Relaxed structures: MnV2ZrO6

One point defect at a time was put into MnV2ZrO6: Zr-on-Mn antisite; Mn-on-Zr antisite; H interstitial. The perfect cell has 40 atoms. Its lattice was held, and the atoms relaxed.

MnV2ZrO6 (R3), spin-polarized, relaxed in r2SCAN:
{"group": "R3", "cell": {"a": 5.208, "c": 13.988}, "sites": [["Mn", "3a", 0, 0, 0.9997], ["O", "9b", 0.0411, 0.3492, 0.7856], ["O", "9b", 0.0539, 0.6988, 0.2823], ["V", "3a", 0, 0, 0.2145], ["V", "3a", 0, 0, 0.7134], ["Zr", "3a", 0, 0, 0.5042]]}

MnV2ZrO6 (R3), spin-polarized, relaxed in PBEsol:
{"group": "R3", "cell": {"a": 5.134, "c": 13.933}, "sites": [["Mn", "3a", 0, 0, 0.0036], ["O", "9b", 0.043, 0.346, 0.7856], ["O", "9b", 0.0491, 0.7007, 0.2829], ["V", "3a", 0, 0, 0.2118], ["V", "3a", 0, 0, 0.7096], ["Zr", "3a", 0, 0, 0.5051]]}

A neutral Zr-on-Mn antisite in MnV2ZrO6 (R3), 40-atom cell, spin-polarized, relaxed in r2SCAN:
{"group": "R3", "cell": {"a": 10.416, "c": 13.988}, "sites": [["Mn", "9b", 0.1676, 0.336, 0.3355], ["O", "9b", 0.0067, 0.8559, 0.1151], ["O", "9b", 0.0079, 0.3223, 0.4528], ["O", "9b", 0.008, 0.8227, 0.4518], ["O", "9b", 0.0104, 0.1876, 0.9511], ["O", "9b", 0.0132, 0.6939, 0.9492], ["O", "9b", 0.0168, 0.1568, 0.6169], ["O", "9b", 0.1733, 0.1549, 0.7877], ["O", "9b", 0.1767, 0.0212, 0.2811], ["V", "3a", 0, 0, 0.2195], ["V", "3a", 0, 0, 0.7131], ["V", "9b", 0.004, 0.5055, 0.2118], ["V", "9b", 0.1681, 0.8285, 0.0461], ["Zr", "3a", 0, 0, 0.0031], ["Zr", "3a", 0, 0, 0.5075], ["Zr", "9b", 0.1664, 0.3346, 0.8385]]}

A neutral Zr-on-Mn antisite in MnV2ZrO6 (R3), 40-atom cell, spin-polarized, relaxed in PBEsol:
{"group": "R3", "cell": {"a": 10.268, "c": 13.933}, "sites": [["Mn", "9b", 0.0022, 0.5014, 0.9939], ["O", "9b", 0.0192, 0.347, 0.2124], ["O", "9b", 0.0193, 0.8475, 0.212], ["O", "9b", 0.0198, 0.1737, 0.7174], ["O", "9b", 0.0244, 0.6779, 0.717], ["O", "9b", 0.1522, 0.4771, 0.7162], ["O", "9b", 0.1543, 0.6743, 0.2139], ["O", "9b", 0.1558, 0.1425, 0.8868], ["O", "9b", 0.1598, 0.0163, 0.3813], ["V", "3a", 0, 0, 0.2884], ["V", "3a", 0, 0, 0.7843], ["V", "9b", 0.0097, 0.5041, 0.2894], ["V", "9b", 0.1663, 0.8288, 0.1228], ["Zr", "3a", 0, 0, 0.4895], ["Zr", "3a", 0, 0, 0.9981], ["Zr", "9b", 0.0034, 0.5031, 0.4941]]}

A neutral Mn-on-Zr antisite in MnV2ZrO6 (R3), 40-atom cell, spin-polarized, relaxed in r2SCAN:
{"group": "R3", "cell": {"a": 10.416, "c": 13.988}, "sites": [["Mn", "3a", 0, 0, 0.497], ["Mn", "3a", 0, 0, 0.996], ["Mn", "9b", 0.0018, 0.5003, 0.503], ["O", "9b", 0.0029, 0.814, 0.954], ["O", "9b", 0.0082, 0.6917, 0.4471], ["O", "9b", 0.009, 0.3204, 0.9542], ["O", "9b", 0.0106, 0.1963, 0.4489], ["O", "9b", 0.0122, 0.8534, 0.6171], ["O", "9b", 0.0292, 0.1666, 0.1207], ["O", "9b", 0.1773, 0.1525, 0.2868], ["O", "9b", 0.1777, 0.0277, 0.7826], ["V", "3a", 0, 0, 0.2078], ["V", "3a", 0, 0, 0.7127], ["V", "9b", 0.0109, 0.5022, 0.7153], ["V", "9b", 0.1645, 0.8257, 0.5474], ["Zr", "9b", 0.0031, 0.5026, 0.0036]]}

A neutral Mn-on-Zr antisite in MnV2ZrO6 (R3), 40-atom cell, spin-polarized, relaxed in PBEsol:
{"group": "R3", "cell": {"a": 10.268, "c": 13.933}, "sites": [["Mn", "3a", 0, 0, 0.4954], ["Mn", "3a", 0, 0, 0.9977], ["Mn", "9b", 0.1669, 0.3347, 0.329], ["O", "9b", 0.0209, 0.3508, 0.2137], ["O", "9b", 0.0246, 0.6746, 0.7169], ["O", "9b", 0.0249, 0.849, 0.215], ["O", "9b", 0.0252, 0.1736, 0.7171], ["O", "9b", 0.148, 0.4732, 0.7175], ["O", "9b", 0.1515, 0.6705, 0.211], ["O", "9b", 0.1601, 0.0184, 0.3806], ["O", "9b", 0.1604, 0.146, 0.8814], ["V", "3a", 0, 0, 0.2942], ["V", "3a", 0, 0, 0.788], ["V", "9b", 0.0073, 0.5079, 0.2874], ["V", "9b", 0.1702, 0.3422, 0.1211], ["Zr", "9b", 0.1683, 0.8315, 0.8282]]}

A neutral H interstitial in MnV2ZrO6 (R3), 40-atom cell, spin-polarized, relaxed in r2SCAN:
41
Lattice="5.2512 3.0178 4.6067 -5.1643 3.0462 4.6856 0.0193 -5.9882 4.6953" pbc="T T T"
O 0.721 1.616 2.912
O 0.954 -1.44 2.978
O -1.717 -0.039 3.053
V 0.112 -0.054 3.903
H -1.597 1.098 4.557
O -0.938 1.37 5.228
O -1.066 -4.344 5.287
O 1.685 -3.203 5.348
O -0.672 -1.366 5.35
O 1.506 0.17 5.282
O 4.31 1.319 5.309
O 1.994 3.122 5.252
O -3.666 0.199 5.352
O -3.214 3.133 5.377
V 2.614 1.57 6.237
V 0.002 -2.971 6.277
V -2.664 1.569 6.424
Zr 0.024 -0.012 6.878
O 3.663 -2.816 7.545
O 3.32 0.16 7.543
O 1.024 1.655 7.505
O -1.538 -2.878 7.621
O -4.272 -1.667 7.628
O 0.938 -1.616 7.618
O -1.86 0.129 7.625
O -1.688 2.878 7.649
O 0.767 4.598 7.577
V 2.687 -1.449 8.575
V 0.044 3.075 8.606
V -2.564 -1.464 8.711
Mn 0.087 -2.851 9.199
Mn 2.632 1.566 9.189
Mn -2.533 1.537 9.318
O 1.753 -0.176 9.912
O -0.581 1.676 9.94
O -0.99 -1.279 10.024
V 0.089 0.059 10.939
Zr 2.654 -1.408 11.45
Zr 0.037 2.989 11.493
Zr -2.541 -1.414 11.575
Mn 0.116 0.062 13.92

A neutral H interstitial in MnV2ZrO6 (R3), 40-atom cell, spin-polarized, relaxed in PBEsol:
41
Lattice="5.1768 2.9751 4.5889 -5.0904 3.0031 4.6667 0.0194 -5.9027 4.6762" pbc="T T T"
O 0.94 -1.396 2.945
O 0.687 1.559 2.917
O -1.673 -0.062 3.024
V 0.118 -0.037 3.953
H -1.62 1.058 4.544
O -0.95 1.367 5.219
O 1.961 3.066 5.228
O -0.989 -4.262 5.284
O 1.679 -3.143 5.281
O -0.646 -1.35 5.307
O -3.568 0.192 5.323
O 1.553 0.203 5.29
O 4.25 1.301 5.273
O -3.193 3.071 5.321
V 0.019 -2.937 6.276
V 2.595 1.544 6.271
V -2.639 1.551 6.424
Zr 0.035 -0.003 6.845
O 3.607 -2.776 7.538
O 0.987 1.679 7.508
O 0.718 4.54 7.536
O -1.533 -2.792 7.593
O -4.178 -1.643 7.607
O 0.95 -1.623 7.562
O -1.846 0.102 7.594
O 3.259 0.137 7.554
O -1.66 2.832 7.616
V 2.647 -1.427 8.594
V 0.042 3.036 8.609
V -2.527 -1.444 8.666
Mn 0.105 -2.803 9.123
Mn 2.597 1.537 9.137
Mn -2.516 1.554 9.223
O -0.969 -1.282 9.948
O 1.708 -0.149 9.87
O -0.601 1.599 9.91
V 0.069 0.05 10.92
Zr 2.605 -1.389 11.389
Zr 0.036 2.949 11.428
Zr -2.501 -1.394 11.498
Mn 0.098 0.061 13.816
